Relaxed structures: Sc4SiSe3

A uniaxial stress strained Sc4SiSe3 along [100]. Positive strain is tensile. The atoms and the rest of the lattice relaxed, so that the only stress is the imposed one.

Sc4SiSe3 (I4/mmm), relaxed in LDA (VASP):
{"group": "I4/mmm", "cell": {"a": 5.34, "c": 10.75}, "sites": [["Sc", "4c", 0, 0.5, 0], ["Sc", "4e", 0, 0, 0.2413], ["Se", "2b", 0, 0, 0.5], ["Se", "4d", 0, 0.5, 0.25], ["Si", "2a", 0, 0, 0]]}

Sc4SiSe3 (I4/mmm), relaxed in r2SCAN-L (VASP):
{"group": "I4/mmm", "cell": {"a": 5.444, "c": 11.006}, "sites": [["Sc", "4c", 0, 0.5, 0], ["Sc", "4e", 0, 0, 0.2366], ["Se", "2b", 0, 0, 0.5], ["Se", "4d", 0, 0.5, 0.25], ["Si", "2a", 0, 0, 0]]}

Sc4SiSe3 (I4/mmm), relaxed in HSE06 (our DFT code):
{"group": "I4/mmm", "cell": {"a": 5.433, "c": 10.968}, "sites": [["Sc", "4c", 0, 0.5, 0], ["Sc", "4e", 0, 0, 0.2376], ["Se", "2b", 0, 0, 0.5], ["Se", "4d", 0, 0.5, 0.25], ["Si", "2a", 0, 0, 0]]}

Sc4SiSe3 (I4/mmm), -2% uniaxial strain along [100], relaxed in r2SCAN (our DFT code):
{"group": "Immm", "cell": {"a": 5.34, "b": 5.463, "c": 11.05}, "sites": [["Sc", "2b", 0, 0.5, 0.5], ["Sc", "2d", 0, 0.5, 0], ["Sc", "4i", 0, 0, 0.2365], ["Se", "2c", 0, 0, 0.5], ["Se", "4j", 0, 0.5, 0.2498], ["Si", "2a", 0, 0, 0]]}

Sc4SiSe3 (I4/mmm), -2% uniaxial strain along [100], relaxed in PBEsol (our DFT code):
{"group": "Immm", "cell": {"a": 5.278, "b": 5.397, "c": 10.882}, "sites": [["Sc", "2b", 0, 0.5, 0.5], ["Sc", "2d", 0, 0.5, 0], ["Sc", "4i", 0, 0, 0.2398], ["Se", "2c", 0, 0, 0.5], ["Se", "4j", 0, 0.5, 0.2499], ["Si", "2a", 0, 0, 0]]}

Sc4SiSe3 (I4/mmm), -2% uniaxial strain along [100], relaxed in HSE06 (our DFT code):
{"group": "Immm", "cell": {"a": 5.324, "b": 5.447, "c": 11.004}, "sites": [["Sc", "2b", 0, 0.5, 0.5], ["Sc", "2d", 0, 0.5, 0], ["Sc", "4i", 0, 0, 0.2369], ["Se", "2c", 0, 0, 0.5], ["Se", "4j", 0, 0.5, 0.2497], ["Si", "2a", 0, 0, 0]]}

Sc4SiSe3 (I4/mmm), -1% uniaxial strain along [100], relaxed in r2SCAN (our DFT code):
{"group": "Immm", "cell": {"a": 5.394, "b": 5.456, "c": 11.032}, "sites": [["Sc", "2b", 0, 0.5, 0.5], ["Sc", "2d", 0, 0.5, 0], ["Sc", "4i", 0, 0, 0.2368], ["Se", "2c", 0, 0, 0.5], ["Se", "4j", 0, 0.5, 0.2499], ["Si", "2a", 0, 0, 0]]}

Sc4SiSe3 (I4/mmm), -1% uniaxial strain along [100], relaxed in PBEsol (our DFT code):
{"group": "Immm", "cell": {"a": 5.332, "b": 5.391, "c": 10.867}, "sites": [["Sc", "2b", 0, 0.5, 0.5], ["Sc", "2d", 0, 0.5, 0], ["Sc", "4i", 0, 0, 0.2401], ["Se", "2c", 0, 0, 0.5], ["Se", "4j", 0, 0.5, 0.25], ["Si", "2a", 0, 0, 0]]}

Sc4SiSe3 (I4/mmm), -1% uniaxial strain along [100], relaxed in HSE06 (our DFT code):
{"group": "Immm", "cell": {"a": 5.379, "b": 5.44, "c": 10.986}, "sites": [["Sc", "2b", 0, 0.5, 0.5], ["Sc", "2d", 0, 0.5, 0], ["Sc", "4i", 0, 0, 0.2373], ["Se", "2c", 0, 0, 0.5], ["Se", "4j", 0, 0.5, 0.2498], ["Si", "2a", 0, 0, 0]]}

Sc4SiSe3 (I4/mmm), +1% uniaxial strain along [100], relaxed in r2SCAN (our DFT code):
{"group": "Immm", "cell": {"a": 5.442, "b": 5.503, "c": 10.997}, "sites": [["Sc", "2b", 0, 0.5, 0.5], ["Sc", "2d", 0, 0.5, 0], ["Sc", "4i", 0, 0, 0.2375], ["Se", "2c", 0, 0, 0.5], ["Se", "4j", 0, 0.5, 0.2499], ["Si", "2a", 0, 0, 0]]}

Sc4SiSe3 (I4/mmm), +1% uniaxial strain along [100], relaxed in PBEsol (our DFT code):
{"group": "Immm", "cell": {"a": 5.379, "b": 5.439, "c": 10.838}, "sites": [["Sc", "2b", 0, 0.5, 0.5], ["Sc", "2d", 0, 0.5, 0], ["Sc", "4i", 0, 0, 0.2406], ["Se", "2c", 0, 0, 0.5], ["Se", "4j", 0, 0.5, 0.25], ["Si", "2a", 0, 0, 0]]}

Sc4SiSe3 (I4/mmm), +1% uniaxial strain along [100], relaxed in HSE06 (our DFT code):
{"group": "Immm", "cell": {"a": 5.426, "b": 5.487, "c": 10.952}, "sites": [["Sc", "2b", 0, 0.5, 0.5], ["Sc", "2d", 0, 0.5, 0], ["Sc", "4i", 0, 0, 0.2379], ["Se", "2c", 0, 0, 0.5], ["Se", "4j", 0, 0.5, 0.2498], ["Si", "2a", 0, 0, 0]]}

Sc4SiSe3 (I4/mmm), +2% uniaxial strain along [100], relaxed in r2SCAN (our DFT code):
{"group": "Immm", "cell": {"a": 5.435, "b": 5.558, "c": 10.98}, "sites": [["Sc", "2b", 0, 0.5, 0.5], ["Sc", "2d", 0, 0.5, 0], ["Sc", "4i", 0, 0, 0.2378], ["Se", "2c", 0, 0, 0.5], ["Se", "4j", 0, 0.5, 0.2499], ["Si", "2a", 0, 0, 0]]}

Sc4SiSe3 (I4/mmm), +2% uniaxial strain along [100], relaxed in PBEsol (our DFT code):
{"group": "Immm", "cell": {"a": 5.374, "b": 5.493, "c": 10.824}, "sites": [["Sc", "2b", 0, 0.5, 0.5], ["Sc", "2d", 0, 0.5, 0], ["Sc", "4i", 0, 0, 0.2409], ["Se", "2c", 0, 0, 0.5], ["Se", "4j", 0, 0.5, 0.2499], ["Si", "2a", 0, 0, 0]]}

Sc4SiSe3 (I4/mmm), +2% uniaxial strain along [100], relaxed in LDA (VASP):
{"group": "Immm", "cell": {"a": 5.328, "b": 5.446, "c": 10.723}, "sites": [["Sc", "2b", 0, 0.5, 0.5], ["Sc", "2d", 0, 0.5, 0], ["Sc", "4i", 0, 0, 0.2418], ["Se", "2c", 0, 0, 0.5], ["Se", "4j", 0, 0.5, 0.25], ["Si", "2a", 0, 0, 0]]}

Sc4SiSe3 (I4/mmm), +2% uniaxial strain along [100], relaxed in r2SCAN-L (VASP):
{"group": "Immm", "cell": {"a": 5.43, "b": 5.553, "c": 10.971}, "sites": [["Sc", "2b", 0, 0.5, 0.5], ["Sc", "2d", 0, 0.5, 0], ["Sc", "4i", 0, 0, 0.2374], ["Se", "2c", 0, 0, 0.5], ["Se", "4j", 0, 0.5, 0.2498], ["Si", "2a", 0, 0, 0]]}

Sc4SiSe3 (I4/mmm), +2% uniaxial strain along [100], relaxed in HSE06 (our DFT code):
{"group": "Immm", "cell": {"a": 5.42, "b": 5.542, "c": 10.937}, "sites": [["Sc", "2b", 0, 0.5, 0.5], ["Sc", "2d", 0, 0.5, 0], ["Sc", "4i", 0, 0, 0.2381], ["Se", "2c", 0, 0, 0.5], ["Se", "4j", 0, 0.5, 0.2497], ["Si", "2a", 0, 0, 0]]}

Sc4SiSe3 (I4/mmm), +2% uniaxial strain along [100], other dimensions held, relaxed in r2SCAN (our DFT code):
{"group": "Immm", "cell": {"a": 5.449, "b": 5.558, "c": 11.014}, "sites": [["Sc", "2b", 0, 0.5, 0.5], ["Sc", "2d", 0, 0.5, 0], ["Sc", "4i", 0, 0, 0.2374], ["Se", "2c", 0, 0, 0.5], ["Se", "4j", 0, 0.5, 0.2499], ["Si", "2a", 0, 0, 0]]}

Sc4SiSe3 (I4/mmm), +2% uniaxial strain along [100], other dimensions held, relaxed in PBEsol (our DFT code):
{"group": "Immm", "cell": {"a": 5.385, "b": 5.493, "c": 10.853}, "sites": [["Sc", "2b", 0, 0.5, 0.5], ["Sc", "2d", 0, 0.5, 0], ["Sc", "4i", 0, 0, 0.2406], ["Se", "2c", 0, 0, 0.5], ["Se", "4j", 0, 0.5, 0.2499], ["Si", "2a", 0, 0, 0]]}

Sc4SiSe3 (I4/mmm), +2% uniaxial strain along [100], other dimensions held, relaxed in HSE06 (our DFT code):
{"group": "Immm", "cell": {"a": 5.433, "b": 5.542, "c": 10.969}, "sites": [["Sc", "2b", 0, 0.5, 0.5], ["Sc", "2d", 0, 0.5, 0], ["Sc", "4i", 0, 0, 0.2378], ["Se", "2c", 0, 0, 0.5], ["Se", "4j", 0, 0.5, 0.2497], ["Si", "2a", 0, 0, 0]]}
